Relaxed structures: PtAu4Ag

One point defect at a time was put into PtAu4Ag: Ag vacancy; Pt-on-Ag antisite; Au-on-Pt antisite. The perfect cell has 36 atoms. Its lattice was held, and the atoms relaxed.

PtAu4Ag (Cmmm), relaxed in r2SCAN+D3(BJ):
{"group": "Cmmm", "cell": {"a": 4.141, "b": 11.878, "c": 4.084}, "sites": [["Ag", "2c", 0, 0.5, 0.5], ["Au", "4i", 0, 0.3345, 0], ["Au", "4j", 0, 0.1635, 0.5], ["Pt", "2a", 0, 0, 0]]}

A neutral Ag vacancy in PtAu4Ag (Cmmm), 36-atom cell, relaxed in r2SCAN:
{"group": "Cmmm", "cell": {"a": 11.945, "b": 12.505, "c": 8.217}, "sites": [["Ag", "2c", 0, 0.5, 0.5], ["Ag", "4i", 0, 0.1655, 0], ["Ag", "4j", 0, 0.1647, 0.5], ["Au", "4g", 0.166, 0, 0], ["Au", "4h", 0.165, 0, 0.5], ["Au", "8o", 0.1579, 0.5, 0.2431], ["Au", "8p", 0.1542, 0.3386, 0], ["Au", "8q", 0.1637, 0.3336, 0.5], ["Au", "16r", 0.1682, 0.1661, 0.2469], ["Pt", "4k", 0, 0, 0.2492], ["Pt", "8n", 0, 0.3307, 0.2533]]}

A neutral Ag vacancy in PtAu4Ag (Cmmm), 36-atom cell, relaxed in PBEsol:
{"group": "Cmmm", "cell": {"a": 11.849, "b": 12.37, "c": 8.134}, "sites": [["Ag", "2c", 0, 0.5, 0.5], ["Ag", "4i", 0, 0.1654, 0], ["Ag", "4j", 0, 0.1646, 0.5], ["Au", "4g", 0.1669, 0, 0], ["Au", "4h", 0.1662, 0, 0.5], ["Au", "8o", 0.1578, 0.5, 0.2431], ["Au", "8p", 0.1564, 0.3371, 0], ["Au", "8q", 0.164, 0.3335, 0.5], ["Au", "16r", 0.1679, 0.1659, 0.2476], ["Pt", "4k", 0, 0, 0.2492], ["Pt", "8n", 0, 0.3307, 0.2525]]}

A neutral Pt-on-Ag antisite in PtAu4Ag (Cmmm), 36-atom cell, relaxed in r2SCAN:
{"group": "Cmmm", "cell": {"a": 11.945, "b": 12.505, "c": 8.217}, "sites": [["Ag", "2c", 0, 0.5, 0.5], ["Ag", "4i", 0, 0.1668, 0], ["Ag", "4j", 0, 0.1673, 0.5], ["Au", "4g", 0.1607, 0, 0], ["Au", "4h", 0.1658, 0, 0.5], ["Au", "8o", 0.1656, 0.5, 0.2479], ["Au", "8p", 0.1643, 0.3339, 0], ["Au", "8q", 0.1622, 0.3335, 0.5], ["Au", "16r", 0.1651, 0.1669, 0.2504], ["Pt", "2b", 0, 0.5, 0], ["Pt", "4k", 0, 0, 0.2533], ["Pt", "8n", 0, 0.3353, 0.2471]]}

A neutral Pt-on-Ag antisite in PtAu4Ag (Cmmm), 36-atom cell, relaxed in PBEsol:
{"group": "Cmmm", "cell": {"a": 11.849, "b": 12.37, "c": 8.134}, "sites": [["Ag", "2c", 0, 0.5, 0.5], ["Ag", "4i", 0, 0.1667, 0], ["Ag", "4j", 0, 0.1673, 0.5], ["Au", "4g", 0.1617, 0, 0], ["Au", "4h", 0.1659, 0, 0.5], ["Au", "8o", 0.1656, 0.5, 0.2483], ["Au", "8p", 0.1648, 0.3338, 0], ["Au", "8q", 0.163, 0.3336, 0.5], ["Au", "16r", 0.1651, 0.167, 0.2504], ["Pt", "2b", 0, 0.5, 0], ["Pt", "4k", 0, 0, 0.2528], ["Pt", "8n", 0, 0.3351, 0.2473]]}

A neutral Au-on-Pt antisite in PtAu4Ag (Cmmm), 36-atom cell, relaxed in r2SCAN:
{"group": "Cmmm", "cell": {"a": 11.945, "b": 12.505, "c": 8.217}, "sites": [["Ag", "4l", 0, 0.5, 0.248], ["Ag", "8n", 0, 0.1666, 0.2514], ["Au", "2a", 0, 0, 0], ["Au", "4g", 0.1659, 0.5, 0], ["Au", "4h", 0.1632, 0.5, 0.5], ["Au", "8o", 0.1654, 0, 0.2529], ["Au", "8p", 0.1662, 0.1672, 0], ["Au", "8q", 0.1659, 0.1668, 0.5], ["Au", "16r", 0.1628, 0.3331, 0.2503], ["Pt", "2d", 0, 0, 0.5], ["Pt", "4i", 0, 0.3321, 0], ["Pt", "4j", 0, 0.3333, 0.5]]}

A neutral Au-on-Pt antisite in PtAu4Ag (Cmmm), 36-atom cell, relaxed in PBEsol:
{"group": "Cmmm", "cell": {"a": 11.849, "b": 12.37, "c": 8.134}, "sites": [["Ag", "4l", 0, 0.5, 0.2485], ["Ag", "8n", 0, 0.1667, 0.2512], ["Au", "2a", 0, 0, 0], ["Au", "4g", 0.1657, 0.5, 0], ["Au", "4h", 0.1637, 0.5, 0.5], ["Au", "8o", 0.1657, 0, 0.2523], ["Au", "8p", 0.1661, 0.1672, 0], ["Au", "8q", 0.1659, 0.1668, 0.5], ["Au", "16r", 0.1635, 0.3332, 0.2502], ["Pt", "2d", 0, 0, 0.5], ["Pt", "4i", 0, 0.3324, 0], ["Pt", "4j", 0, 0.3333, 0.5]]}

A neutral Au-on-Pt antisite in PtAu4Ag (Cmmm), 36-atom cell, relaxed in r2SCAN+D3(BJ):
{"group": "Cmmm", "cell": {"a": 11.878, "b": 12.424, "c": 8.168}, "sites": [["Ag", "4l", 0, 0.5, 0.2482], ["Ag", "8n", 0, 0.1666, 0.2513], ["Au", "2a", 0, 0, 0], ["Au", "4g", 0.1658, 0.5, 0], ["Au", "4h", 0.1634, 0.5, 0.5], ["Au", "8o", 0.1655, 0, 0.2526], ["Au", "8p", 0.1661, 0.1671, 0], ["Au", "8q", 0.1659, 0.1668, 0.5], ["Au", "16r", 0.1631, 0.3331, 0.2502], ["Pt", "2d", 0, 0, 0.5], ["Pt", "4i", 0, 0.3322, 0], ["Pt", "4j", 0, 0.3333, 0.5]]}
